Relaxed structures: Cu2HgGeS4

In Cu2HgGeS4, one Hg atom in 4 was replaced by Ga, Cd or In. All runs used one cell of 32 atoms, in which the atoms and the lattice relaxed.

Cu2HgGeS4 (Pmn21), relaxed in HISS:
{"group": "Pmn2_1", "cell": {"a": 7.691, "b": 6.57, "c": 6.314}, "sites": [["Cu", "4b", 0.2491, 0.1722, 0.0005], ["Ge", "2a", 0, 0.6773, 0.0045], ["Hg", "2a", 0, 0.3443, 0.4997], ["S", "2a", 0, 0.3522, 0.099], ["S", "2a", 0, 0.7015, 0.6541], ["S", "4b", 0.229, 0.8402, 0.1334]]}

Ga substituting for Hg in Cu2HgGeS4 (Pmn21), 1 in 4, relaxed in r2SCAN:
32
Lattice="0 6.479 6.2321 0 -6.5253 6.2805 7.774 -0.0231 6.2563" pbc="T T T"
S 0 2.057 2.282
Hg 0 -2.14 3.084
Cu 1.929 1.124 3.112
S 3.868 -1.897 5.387
S 1.794 0.965 5.393
S 0 4.238 5.429
S 0 -2.22 5.652
Ge 0 -4.374 6.237
Cu 5.879 -1.142 6.183
Ge 0 2.044 6.176
Cu 1.911 -1.151 6.311
Hg 3.883 2.22 6.296
S 0 1.912 8.418
S 2.102 5.49 8.437
S 5.672 -1.012 8.462
S 1.927 -1.164 8.611
S 3.853 2.127 8.839
S 3.921 -4.375 8.863
Ga 0 -2.267 9.343
Ge 3.912 -2.15 9.379
Cu 1.89 1.044 9.357
Cu 5.845 1.101 9.368
Ge 3.862 4.352 9.355
S 3.906 -1.92 11.644
S 5.98 0.942 11.649
S 6.006 -5.506 11.682
S 1.768 0.996 11.658
Cu 1.895 -1.165 12.44
Cu 5.863 -1.174 12.567
Hg 3.891 2.197 12.552
S 5.847 -1.187 14.868
Cu 5.884 1.021 15.613

Ga substituting for Hg in Cu2HgGeS4 (Pmn21), 1 in 4, relaxed in PBEsol:
32
Lattice="0 6.4481 6.1909 0 -6.4914 6.2362 7.6956 -0.0217 6.2136" pbc="T T T"
S 0 2.041 2.288
Hg 0 -2.178 3.068
Cu 1.905 1.118 3.095
S 3.832 -1.88 5.377
S 1.798 0.95 5.353
S 0 4.252 5.405
S 0 -2.178 5.603
Cu 5.823 -1.126 6.141
Ge 0 2.044 6.134
Ge 0 -4.345 6.191
Hg 3.846 2.226 6.248
Cu 1.891 -1.138 6.266
S 5.656 -0.986 8.396
S 0 1.884 8.39
S 2.04 5.483 8.374
S 1.907 -1.137 8.537
S 3.878 -4.383 8.789
S 3.818 2.087 8.766
Ga 0 -2.25 9.285
Ge 3.887 -2.145 9.309
Cu 1.883 1.027 9.293
Cu 5.79 1.096 9.309
Ge 3.809 4.325 9.287
S 5.923 -5.488 11.589
S 3.864 -1.902 11.59
S 5.898 0.929 11.566
S 1.773 0.982 11.566
Cu 1.873 -1.148 12.354
Cu 5.804 -1.159 12.479
Hg 3.85 2.204 12.462
S 5.789 -1.159 14.751
Cu 5.812 1.006 15.506

Ga substituting for Hg in Cu2HgGeS4 (Pmn21), 1 in 4, relaxed in HSE06:
32
Lattice="0 6.5308 6.261 0 -6.5646 6.2962 7.816 -0.0169 6.2786" pbc="T T T"
S 0 2.087 2.266
Hg 0 -2.136 3.061
Cu 1.948 1.153 3.131
S 3.891 -1.938 5.369
S 1.802 0.995 5.44
S 0 4.22 5.434
S 0 -2.27 5.639
Cu 5.907 -1.167 6.217
Ge 0 2.059 6.199
Ge 0 -4.4 6.255
Cu 1.916 -1.172 6.334
Hg 3.905 2.239 6.294
S 0 1.972 8.432
S 5.675 -1.034 8.531
S 2.141 5.514 8.513
S 1.954 -1.176 8.67
S 3.876 2.207 8.84
S 3.94 -4.341 8.858
Ga 0 -2.284 9.362
Ge 3.918 -2.154 9.406
Cu 1.896 1.093 9.403
Cu 5.868 1.136 9.41
Ge 3.898 4.394 9.388
S 3.925 -1.955 11.648
S 1.774 1.026 11.737
S 6.014 0.978 11.718
S 6.042 -5.522 11.754
Cu 1.91 -1.184 12.496
Cu 5.9 -1.189 12.613
Hg 3.911 2.223 12.573
S 5.862 -1.193 14.949
Cu 5.92 1.076 15.681

Cd substituting for Hg in Cu2HgGeS4 (Pmn21), 1 in 4, relaxed in r2SCAN:
32
Lattice="0 6.5409 6.3086 0 -6.5431 6.3109 7.7025 -0.0011 6.3098" pbc="T T T"
S 0 1.924 2.219
Cu 1.931 1.114 3.149
Hg 0 -2.249 3.175
S 3.847 -1.905 5.371
S 1.77 1.01 5.432
S 0 -2.248 5.726
S 0 4.283 5.688
Ge 0 -4.435 6.285
Cu 1.917 -1.115 6.308
Cu 5.787 -1.118 6.293
Ge 0 2.109 6.274
Hg 3.849 2.255 6.334
S 0 1.91 8.519
S 2.078 -1.026 8.596
S 5.622 -1.014 8.579
S 2.081 5.528 8.578
S 3.856 -4.299 8.884
S 3.847 2.243 8.883
Ge 3.857 -2.111 9.437
Ge 3.846 4.431 9.436
Cd 0 -2.249 9.453
Cu 1.922 1.112 9.461
Cu 5.771 1.112 9.459
S 5.934 -5.529 11.745
S 3.855 -1.906 11.681
S 1.769 1.013 11.743
S 5.933 1.009 11.741
Cu 1.916 -1.119 12.603
Cu 5.785 -1.116 12.618
Hg 3.853 2.253 12.644
S 5.625 -1.027 14.906
Cu 5.781 1.111 15.77

Cd substituting for Hg in Cu2HgGeS4 (Pmn21), 1 in 4, relaxed in PBEsol:
32
Lattice="0 6.4975 6.2588 0 -6.4996 6.261 7.6394 -0.0011 6.2599" pbc="T T T"
S 0 1.906 2.227
Hg 0 -2.246 3.144
Cu 1.916 1.103 3.124
S 3.817 -1.886 5.354
S 1.774 0.992 5.382
S 0 4.286 5.642
S 0 -2.201 5.672
Ge 0 -4.396 6.233
Cu 5.742 -1.106 6.245
Ge 0 2.101 6.223
Cu 1.9 -1.104 6.259
Hg 3.818 2.251 6.279
S 2.044 -1.008 8.521
S 5.594 -0.995 8.505
S 0 1.889 8.478
S 2.046 5.503 8.504
S 3.824 -4.302 8.807
S 3.815 2.197 8.805
Cd 0 -2.241 9.381
Ge 3.826 -2.105 9.36
Cu 1.91 1.098 9.386
Cu 5.723 1.102 9.384
Ge 3.814 4.393 9.359
S 5.867 -5.503 11.645
S 3.823 -1.887 11.614
S 1.772 0.995 11.644
S 5.865 0.991 11.642
Cu 1.898 -1.107 12.504
Cu 5.739 -1.105 12.519
Hg 3.821 2.25 12.539
S 5.596 -1.009 14.78
Cu 5.73 1.097 15.645

Cd substituting for Hg in Cu2HgGeS4 (Pmn21), 1 in 4, relaxed in HSE06:
32
Lattice="0 6.5931 6.3345 0 -6.5957 6.3372 7.7347 -0.0013 6.3359" pbc="T T T"
S 0 1.966 2.206
Hg 0 -2.273 3.169
Cu 1.94 1.137 3.165
S 3.865 -1.955 5.373
S 1.775 1.041 5.484
S 0 -2.307 5.72
S 0 4.279 5.696
Ge 0 -4.469 6.31
Cu 1.925 -1.136 6.336
Cu 5.813 -1.14 6.325
Ge 0 2.128 6.303
Hg 3.867 2.275 6.34
S 0 1.954 8.537
S 5.643 -1.044 8.648
S 2.092 5.55 8.646
S 2.093 -1.051 8.657
S 3.87 -4.291 8.89
S 3.864 2.304 8.888
Cd 0 -2.273 9.484
Ge 3.871 -2.129 9.475
Cu 1.936 1.133 9.501
Cu 5.795 1.136 9.501
Ge 3.863 4.465 9.474
S 3.87 -1.956 11.709
S 5.961 -5.553 11.822
S 1.774 1.041 11.82
S 5.96 1.04 11.82
Cu 1.922 -1.142 12.661
Cu 5.81 -1.138 12.672
Hg 3.868 2.274 12.676
S 5.642 -1.053 14.993
Cu 5.798 1.131 15.837

Cd substituting for Hg in Cu2HgGeS4 (Pmn21), 1 in 4, relaxed in HISS:
32
Lattice="0 6.5666 6.3094 0 -6.5694 6.3123 7.694 -0.0014 6.3109" pbc="T T T"
S 0 1.97 2.185
Hg 0 -2.258 3.155
Cu 1.93 1.135 3.154
S 3.845 -1.963 5.34
S 1.762 1.047 5.471
S 0 -2.315 5.688
S 0 4.245 5.669
Ge 0 -4.451 6.285
Cu 1.915 -1.134 6.311
Cu 5.782 -1.138 6.303
Ge 0 2.119 6.281
Hg 3.848 2.258 6.314
S 0 1.959 8.493
S 2.087 -1.055 8.629
S 5.611 -1.048 8.623
S 2.083 5.52 8.621
S 3.85 -4.256 8.846
S 3.844 2.312 8.844
Cd 0 -2.259 9.447
Ge 3.852 -2.119 9.438
Ge 3.842 4.449 9.437
Cu 1.928 1.129 9.464
Cu 5.764 1.134 9.465
S 3.849 -1.964 11.651
S 5.933 -5.523 11.783
S 1.761 1.045 11.781
S 5.932 1.045 11.782
Cu 1.913 -1.139 12.614
Cu 5.779 -1.135 12.622
Hg 3.846 2.257 12.625
S 5.607 -1.057 14.94
Cu 5.766 1.128 15.775

In substituting for Hg in Cu2HgGeS4 (Pmn21), 1 in 4, relaxed in r2SCAN:
32
Lattice="0 6.4907 6.272 0 -6.5271 6.3102 7.8457 -0.0182 6.2911" pbc="T T T"
S 0 1.9 2.235
Cu 1.963 1.118 3.133
Hg 0 -2.209 3.156
S 3.92 -1.9 5.378
S 1.798 0.995 5.417
S 0 4.249 5.652
S 0 -2.229 5.755
Ge 0 -4.421 6.267
Cu 1.961 -1.137 6.279
Cu 5.901 -1.14 6.255
Ge 0 2.046 6.265
Hg 3.921 2.208 6.309
S 5.734 -1.036 8.546
S 0 1.835 8.508
S 2.112 5.473 8.527
S 2.161 -1.056 8.574
S 3.93 -4.33 8.889
S 3.916 2.178 8.87
In 0 -2.195 9.375
Ge 3.973 -2.13 9.419
Cu 1.959 1.097 9.423
Cu 5.883 1.099 9.424
Ge 3.873 4.378 9.4
S 6.056 -5.519 11.732
S 3.926 -1.918 11.669
S 1.79 0.99 11.712
S 6.048 0.977 11.708
Cu 1.945 -1.158 12.546
Cu 5.885 -1.156 12.57
Hg 3.925 2.189 12.6
S 5.685 -1.074 14.865
Cu 5.887 1.078 15.714

In substituting for Hg in Cu2HgGeS4 (Pmn21), 1 in 4, relaxed in PBEsol:
32
Lattice="0 6.4584 6.2196 0 -6.4962 6.259 7.7737 -0.0189 6.2393" pbc="T T T"
S 0 1.877 2.234
Hg 0 -2.227 3.119
Cu 1.945 1.108 3.107
S 3.883 -1.884 5.367
S 1.804 0.982 5.368
S 0 4.265 5.611
S 0 -2.185 5.685
Ge 0 -4.39 6.205
Cu 1.936 -1.124 6.227
Cu 5.849 -1.125 6.202
Ge 0 2.045 6.209
Hg 3.886 2.217 6.255
S 2.116 -1.042 8.496
S 5.713 -1.018 8.471
S 0 1.822 8.465
S 2.061 5.459 8.452
S 3.894 -4.348 8.808
S 3.88 2.129 8.788
In 0 -2.207 9.306
Ge 3.941 -2.132 9.34
Cu 1.943 1.077 9.344
Cu 5.829 1.089 9.347
Ge 3.833 4.345 9.32
S 5.976 -5.504 11.629
S 3.89 -1.902 11.606
S 1.798 0.973 11.609
S 5.969 0.963 11.607
Cu 1.925 -1.143 12.442
Cu 5.838 -1.143 12.466
Hg 3.888 2.198 12.494
S 5.658 -1.061 14.735
Cu 5.83 1.058 15.583

In substituting for Hg in Cu2HgGeS4 (Pmn21), 1 in 4, relaxed in HSE06:
32
Lattice="0 6.5411 6.2967 0 -6.5765 6.3337 7.8773 -0.0177 6.3152" pbc="T T T"
S 0 1.958 2.226
Hg 0 -2.219 3.142
Cu 1.975 1.144 3.153
S 3.933 -1.947 5.377
S 1.803 1.018 5.469
S 0 4.234 5.631
S 0 -2.29 5.731
Ge 0 -4.454 6.29
Cu 1.962 -1.165 6.31
Cu 5.926 -1.166 6.286
Ge 0 2.061 6.285
Hg 3.937 2.227 6.31
S 0 1.901 8.524
S 2.171 -1.082 8.639
S 5.758 -1.064 8.613
S 2.12 5.495 8.594
S 3.948 -4.322 8.889
S 3.929 2.237 8.87
In 0 -2.209 9.397
Ge 3.889 4.408 9.437
Ge 3.988 -2.15 9.456
Cu 1.964 1.126 9.466
Cu 5.903 1.126 9.468
S 3.944 -1.965 11.692
S 6.084 -5.546 11.81
S 1.793 1.013 11.791
S 6.074 1 11.784
Cu 1.951 -1.184 12.601
Cu 5.916 -1.182 12.625
Hg 3.941 2.209 12.625
S 5.707 -1.1 14.955
Cu 5.913 1.108 15.781
